Relaxed structures: CuS2

In CuS2, every Cu atom was replaced by Fe or Ru. Each began in the structure of CuS2, and the atoms and the lattice relaxed within its symmetry.

CuS2 (Pa-3), relaxed in PBEsol (VASP):
{"group": "Pa-3", "cell": {"a": 5.71}, "sites": [["Cu", "4a", 0, 0, 0], ["S", "8c", 0.1023, 0.6023, 0.8977]]}

RuS2 (Pa-3), held on the lattice of CuS2, relaxed in PBEsol (VASP):
{"group": "Pa-3", "cell": {"a": 5.71}, "sites": [["Ru", "4a", 0, 0, 0], ["S", "8c", 0.1138, 0.6138, 0.8862]]}

RuS2 (Pa-3), held on the lattice of CuS2, relaxed in PBE (Quantum ESPRESSO):
{"group": "Pa-3", "cell": {"a": 5.816}, "sites": [["Ru", "4a", 0, 0, 0], ["S", "8c", 0.1135, 0.6135, 0.8865]]}
